Trigonal PbSi4C3Ge2 from first principles

PbSi4C3Ge2 was modelled from SnSi4C3Ge2 (R3m; itself made from SiC by substitution) by replacing Sn by Pb.

Method
We optimised the atoms and lattice with plane-wave rev-vdW-DF2 in VASP, keeping the symmetry.

Computing times, on virtual CPUs of a shared server
Method | k-points | One run
rev-vdW-DF2 (VASP) | 11×11×11 | 2.4 min on 8 CPUs
r2SCAN (VASP) | 11×11×11 | 16 min on 2 CPUs
One run is the wall time to compute the 10-atom cell from scratch, at fixed geometry with those k-points, plus any analysis of its bands, orbitals and charges, which differs between methods.

A machine-learned potential finds that this structure, once disturbed, distorts and gains at least 53 meV per atom. The density of states is a broadened average over interpolated bands, and can be 20% or more from the value at the Fermi level itself. The formation energy's elemental references include diamond-cubic C.

Structure
Trigonal, R3m (No. 160, hexagonal axes), with a = 3.152 Å, c = 53.184 Å
C 3a (0, 0, 0.9944), 3a (0, 0, 0.3742), 3a (0, 0, 0.6137)
Si 3a (0, 0, 0.0311), 3a (0, 0, 0.8596), 3a (0, 0, 0.2699), 3a (0, 0, 0.6504)
Ge 3a (0, 0, 0.8136), 3a (0, 0, 0.2235)
Pb 3a (0, 0, 0.4196)

Properties
Property | rev-vdW-DF2
Formation energy (eV/atom) | 0.130
Volume per atom (Å³) | 15.26
Density of states at E_F (states/eV per atom) | 0.22

It has no band gap in rev-vdW-DF2, and the states at the Fermi level are mainly Ge p and Si p.

Stability
In rev-vdW-DF2 it is unstable against its elements.